Relaxed structures: Na6AsPS8

A uniaxial stress strained Na6AsPS8 along [001]. Positive strain is tensile. Indices refer to the conventional cell of the ordered crystal (Pm). The atoms and the rest of the lattice relaxed, so that the only stress is the imposed one.

Na6AsPS8 (Pm), relaxed in r2SCAN (VASP):
{"group": "Pm", "cell": {"a": 6.742, "b": 8.497, "c": 7.323, "beta": 90.45}, "sites": [["As", "1b", 0.967, 0.5, 0.1887], ["Na", "1a", 0.9886, 0, 0.1426], ["Na", "1b", 0.4836, 0.5, 0.8505], ["Na", "2c", 0.4763, 0.234, 0.3121], ["Na", "2c", 0.9689, 0.2541, 0.6894], ["P", "1a", 0.4707, 0, 0.8116], ["S", "1a", 0.1684, 0, 0.8113], ["S", "1a", 0.579, 0, 0.0733], ["S", "1b", 0.0719, 0.5, 0.9098], ["S", "1b", 0.6466, 0.5, 0.1942], ["S", "2c", 0.0717, 0.2897, 0.328], ["S", "2c", 0.5662, 0.198, 0.6795]]}

Na6AsPS8 (Pm), relaxed in SG4 (VASP):
{"group": "Pm", "cell": {"a": 6.773, "b": 8.513, "c": 7.346, "beta": 90.41}, "sites": [["As", "1b", 0.9666, 0.5, 0.1896], ["Na", "1a", 0.9886, 0, 0.141], ["Na", "1b", 0.4827, 0.5, 0.8524], ["Na", "2c", 0.4744, 0.2334, 0.311], ["Na", "2c", 0.9697, 0.2541, 0.6907], ["P", "1a", 0.472, 0, 0.8106], ["S", "1a", 0.1709, 0, 0.8111], ["S", "1a", 0.5802, 0, 0.0714], ["S", "1b", 0.0725, 0.5, 0.9113], ["S", "1b", 0.6469, 0.5, 0.1947], ["S", "2c", 0.0702, 0.2895, 0.3284], ["S", "2c", 0.5664, 0.1979, 0.6788]]}

Na6AsPS8 (Pm), -2% uniaxial strain along [001], relaxed in r2SCAN (VASP):
{"group": "Pm", "cell": {"a": 6.775, "b": 8.599, "c": 7.176, "beta": 90.33}, "sites": [["As", "1b", 0.9673, 0.5, 0.1867], ["Na", "1a", 0.9862, 0, 0.1486], ["Na", "1b", 0.4829, 0.5, 0.8444], ["Na", "2c", 0.4738, 0.2369, 0.3102], ["Na", "2c", 0.9679, 0.2505, 0.6924], ["P", "1a", 0.4718, 0, 0.8132], ["S", "1a", 0.1708, 0, 0.8116], ["S", "1a", 0.5786, 0, 0.0801], ["S", "1b", 0.0715, 0.5, 0.902], ["S", "1b", 0.6482, 0.5, 0.1944], ["S", "2c", 0.0725, 0.2918, 0.3267], ["S", "2c", 0.5681, 0.196, 0.6802]]}

Na6AsPS8 (Pm), -2% uniaxial strain along [001], relaxed in PBEsol (VASP):
{"group": "Pm", "cell": {"a": 6.784, "b": 8.571, "c": 7.181, "beta": 90.46}, "sites": [["As", "1b", 0.9678, 0.5, 0.1894], ["Na", "1a", 0.9893, 0, 0.1525], ["Na", "1b", 0.4829, 0.5, 0.8426], ["Na", "2c", 0.4713, 0.2358, 0.3047], ["Na", "2c", 0.9654, 0.2512, 0.6965], ["P", "1a", 0.4726, 0, 0.8104], ["S", "1a", 0.1712, 0, 0.8144], ["S", "1a", 0.585, 0, 0.0761], ["S", "1b", 0.0755, 0.5, 0.9052], ["S", "1b", 0.6478, 0.5, 0.1927], ["S", "2c", 0.072, 0.2907, 0.3317], ["S", "2c", 0.5661, 0.1971, 0.6755]]}

Na6AsPS8 (Pm), -2% uniaxial strain along [001], relaxed in SG4 (VASP):
{"group": "Pm", "cell": {"a": 6.805, "b": 8.605, "c": 7.203, "beta": 90.38}, "sites": [["As", "1b", 0.9677, 0.5, 0.1887], ["Na", "1a", 0.9877, 0, 0.149], ["Na", "1b", 0.4821, 0.5, 0.8461], ["Na", "2c", 0.4722, 0.2361, 0.3063], ["Na", "2c", 0.9668, 0.251, 0.6953], ["P", "1a", 0.4727, 0, 0.811], ["S", "1a", 0.1728, 0, 0.8127], ["S", "1a", 0.582, 0, 0.0762], ["S", "1b", 0.0732, 0.5, 0.9051], ["S", "1b", 0.6492, 0.5, 0.1943], ["S", "2c", 0.0716, 0.2916, 0.3291], ["S", "2c", 0.5667, 0.1961, 0.6777]]}

Na6AsPS8 (Pm), -1% uniaxial strain along [001], relaxed in r2SCAN (VASP):
{"group": "Pm", "cell": {"a": 6.768, "b": 8.545, "c": 7.249, "beta": 90.18}, "sites": [["As", "1b", 0.9672, 0.5, 0.1873], ["Na", "1a", 0.9865, 0, 0.1475], ["Na", "1b", 0.4832, 0.5, 0.8457], ["Na", "2c", 0.4738, 0.2363, 0.3113], ["Na", "2c", 0.9684, 0.2513, 0.6923], ["P", "1a", 0.4719, 0, 0.8123], ["S", "1a", 0.1706, 0, 0.813], ["S", "1a", 0.5793, 0, 0.0763], ["S", "1b", 0.073, 0.5, 0.9055], ["S", "1b", 0.6477, 0.5, 0.1923], ["S", "2c", 0.0713, 0.2908, 0.3276], ["S", "2c", 0.5677, 0.1969, 0.679]]}

Na6AsPS8 (Pm), -1% uniaxial strain along [001], relaxed in PBEsol (VASP):
{"group": "Pm", "cell": {"a": 6.772, "b": 8.516, "c": 7.255, "beta": 90.44}, "sites": [["As", "1b", 0.9675, 0.5, 0.19], ["Na", "1a", 0.9893, 0, 0.1478], ["Na", "1b", 0.4837, 0.5, 0.8466], ["Na", "2c", 0.4725, 0.2342, 0.307], ["Na", "2c", 0.9665, 0.2529, 0.6944], ["P", "1a", 0.4721, 0, 0.8099], ["S", "1a", 0.1703, 0, 0.8134], ["S", "1a", 0.584, 0, 0.0732], ["S", "1b", 0.0756, 0.5, 0.9086], ["S", "1b", 0.6471, 0.5, 0.1932], ["S", "2c", 0.0714, 0.2895, 0.3315], ["S", "2c", 0.5658, 0.1982, 0.6758]]}

Na6AsPS8 (Pm), -1% uniaxial strain along [001], relaxed in SG4 (VASP):
{"group": "Pm", "cell": {"a": 6.788, "b": 8.559, "c": 7.277, "beta": 90.34}, "sites": [["As", "1b", 0.9672, 0.5, 0.1893], ["Na", "1a", 0.9881, 0, 0.1457], ["Na", "1b", 0.4833, 0.5, 0.8488], ["Na", "2c", 0.4729, 0.2348, 0.3081], ["Na", "2c", 0.9681, 0.2525, 0.6936], ["P", "1a", 0.4723, 0, 0.8105], ["S", "1a", 0.1718, 0, 0.8125], ["S", "1a", 0.5814, 0, 0.0732], ["S", "1b", 0.0736, 0.5, 0.9086], ["S", "1b", 0.6481, 0.5, 0.1941], ["S", "2c", 0.0707, 0.2906, 0.3291], ["S", "2c", 0.5664, 0.1969, 0.6777]]}

Na6AsPS8 (Pm), +1% uniaxial strain along [001], relaxed in r2SCAN (VASP):
{"group": "Pm", "cell": {"a": 6.703, "b": 8.476, "c": 7.396, "beta": 90.28}, "sites": [["As", "1b", 0.9652, 0.5, 0.1893], ["Na", "1a", 0.9889, 0, 0.1415], ["Na", "1b", 0.487, 0.5, 0.8512], ["Na", "2c", 0.4766, 0.2322, 0.3131], ["Na", "2c", 0.973, 0.256, 0.689], ["P", "1a", 0.4703, 0, 0.8109], ["S", "1a", 0.1664, 0, 0.8118], ["S", "1a", 0.5782, 0, 0.0702], ["S", "1b", 0.0726, 0.5, 0.9133], ["S", "1b", 0.643, 0.5, 0.1934], ["S", "2c", 0.0691, 0.2892, 0.3281], ["S", "2c", 0.5663, 0.1983, 0.679]]}

Na6AsPS8 (Pm), +1% uniaxial strain along [001], relaxed in PBEsol (VASP):
{"group": "Pm", "cell": {"a": 6.734, "b": 8.427, "c": 7.401, "beta": 90.3}, "sites": [["As", "1b", 0.9663, 0.5, 0.1902], ["Na", "1a", 0.9892, 0, 0.1394], ["Na", "1b", 0.486, 0.5, 0.8544], ["Na", "2c", 0.4748, 0.2317, 0.3128], ["Na", "2c", 0.9704, 0.256, 0.6892], ["P", "1a", 0.4712, 0, 0.8097], ["S", "1a", 0.1679, 0, 0.8112], ["S", "1a", 0.5806, 0, 0.0689], ["S", "1b", 0.0745, 0.5, 0.9137], ["S", "1b", 0.6443, 0.5, 0.1943], ["S", "2c", 0.0696, 0.2872, 0.3297], ["S", "2c", 0.5661, 0.2, 0.6774]]}

Na6AsPS8 (Pm), +1% uniaxial strain along [001], relaxed in SG4 (VASP):
{"group": "Pm", "cell": {"a": 6.752, "b": 8.466, "c": 7.424, "beta": 90.25}, "sites": [["As", "1b", 0.9661, 0.5, 0.1898], ["Na", "1a", 0.9884, 0, 0.137], ["Na", "1b", 0.4857, 0.5, 0.8568], ["Na", "2c", 0.475, 0.2321, 0.3135], ["Na", "2c", 0.9717, 0.2557, 0.6887], ["P", "1a", 0.4715, 0, 0.8101], ["S", "1a", 0.1694, 0, 0.81], ["S", "1a", 0.5784, 0, 0.0685], ["S", "1b", 0.0726, 0.5, 0.9143], ["S", "1b", 0.6455, 0.5, 0.1955], ["S", "2c", 0.069, 0.2883, 0.3278], ["S", "2c", 0.5664, 0.1989, 0.679]]}

Na6AsPS8 (Pm), +2% uniaxial strain along [001], relaxed in r2SCAN (VASP):
{"group": "Pm", "cell": {"a": 6.694, "b": 8.422, "c": 7.469, "beta": 90.29}, "sites": [["As", "1b", 0.9654, 0.5, 0.1898], ["Na", "1a", 0.99, 0, 0.1371], ["Na", "1b", 0.4872, 0.5, 0.8571], ["Na", "2c", 0.4774, 0.2307, 0.3146], ["Na", "2c", 0.9731, 0.2569, 0.6865], ["P", "1a", 0.4702, 0, 0.8103], ["S", "1a", 0.1659, 0, 0.8109], ["S", "1a", 0.578, 0, 0.0673], ["S", "1b", 0.0715, 0.5, 0.916], ["S", "1b", 0.6428, 0.5, 0.1953], ["S", "2c", 0.0692, 0.2879, 0.3278], ["S", "2c", 0.5657, 0.1996, 0.6792]]}

Na6AsPS8 (Pm), +2% uniaxial strain along [001], relaxed in PBEsol (VASP):
{"group": "Pm", "cell": {"a": 6.71, "b": 8.386, "c": 7.474, "beta": 90.26}, "sites": [["As", "1b", 0.9657, 0.5, 0.1905], ["Na", "1a", 0.9897, 0, 0.1355], ["Na", "1b", 0.4875, 0.5, 0.8575], ["Na", "2c", 0.4759, 0.2306, 0.3151], ["Na", "2c", 0.9723, 0.2575, 0.6873], ["P", "1a", 0.4709, 0, 0.8095], ["S", "1a", 0.1666, 0, 0.8103], ["S", "1a", 0.5793, 0, 0.0666], ["S", "1b", 0.0741, 0.5, 0.9166], ["S", "1b", 0.6426, 0.5, 0.1946], ["S", "2c", 0.0686, 0.2861, 0.3292], ["S", "2c", 0.566, 0.2009, 0.6779]]}

Na6AsPS8 (Pm), +2% uniaxial strain along [001], relaxed in SG4 (VASP):
{"group": "Pm", "cell": {"a": 6.731, "b": 8.424, "c": 7.497, "beta": 90.24}, "sites": [["As", "1b", 0.9656, 0.5, 0.1902], ["Na", "1a", 0.9893, 0, 0.1338], ["Na", "1b", 0.4869, 0.5, 0.8597], ["Na", "2c", 0.4762, 0.2311, 0.3152], ["Na", "2c", 0.973, 0.2569, 0.687], ["P", "1a", 0.4711, 0, 0.8098], ["S", "1a", 0.1682, 0, 0.8097], ["S", "1a", 0.5776, 0, 0.066], ["S", "1b", 0.0722, 0.5, 0.9171], ["S", "1b", 0.6441, 0.5, 0.1957], ["S", "2c", 0.0682, 0.2873, 0.3276], ["S", "2c", 0.566, 0.1997, 0.6793]]}

Na6AsPS8 (Pm), +2% uniaxial strain along [001], other dimensions held, relaxed in r2SCAN (VASP):
{"group": "Pm", "cell": {"a": 6.742, "b": 8.497, "c": 7.469, "beta": 90.47}, "sites": [["As", "1b", 0.9656, 0.5, 0.189], ["Na", "1a", 0.9891, 0, 0.1357], ["Na", "1b", 0.4847, 0.5, 0.857], ["Na", "2c", 0.4762, 0.2329, 0.315], ["Na", "2c", 0.9735, 0.2563, 0.6868], ["P", "1a", 0.4709, 0, 0.8112], ["S", "1a", 0.1683, 0, 0.8092], ["S", "1a", 0.5761, 0, 0.0695], ["S", "1b", 0.0701, 0.5, 0.9148], ["S", "1b", 0.6449, 0.5, 0.1949], ["S", "2c", 0.0694, 0.2893, 0.3264], ["S", "2c", 0.567, 0.1981, 0.6811]]}

Na6AsPS8 (Pm), +2% uniaxial strain along [001], other dimensions held, relaxed in PBEsol (VASP):
{"group": "Pm", "cell": {"a": 6.753, "b": 8.472, "c": 7.474, "beta": 90.38}, "sites": [["As", "1b", 0.9659, 0.5, 0.1896], ["Na", "1a", 0.9888, 0, 0.1354], ["Na", "1b", 0.4854, 0.5, 0.8579], ["Na", "2c", 0.4761, 0.2318, 0.3147], ["Na", "2c", 0.9725, 0.2563, 0.6873], ["P", "1a", 0.4711, 0, 0.8105], ["S", "1a", 0.1682, 0, 0.8097], ["S", "1a", 0.5778, 0, 0.0684], ["S", "1b", 0.0719, 0.5, 0.9149], ["S", "1b", 0.6444, 0.5, 0.1953], ["S", "2c", 0.0693, 0.2878, 0.3275], ["S", "2c", 0.5663, 0.1992, 0.6797]]}

Na6AsPS8 (Pm), +2% uniaxial strain along [001], other dimensions held, relaxed in SG4 (VASP):
{"group": "Pm", "cell": {"a": 6.769, "b": 8.513, "c": 7.497, "beta": 90.32}, "sites": [["As", "1b", 0.9658, 0.5, 0.1894], ["Na", "1a", 0.9882, 0, 0.1336], ["Na", "1b", 0.4852, 0.5, 0.8601], ["Na", "2c", 0.4762, 0.2323, 0.3146], ["Na", "2c", 0.9736, 0.2559, 0.6872], ["P", "1a", 0.4713, 0, 0.8106], ["S", "1a", 0.1696, 0, 0.809], ["S", "1a", 0.5761, 0, 0.0677], ["S", "1b", 0.0702, 0.5, 0.9156], ["S", "1b", 0.6456, 0.5, 0.1964], ["S", "2c", 0.0686, 0.289, 0.326], ["S", "2c", 0.5664, 0.198, 0.681]]}
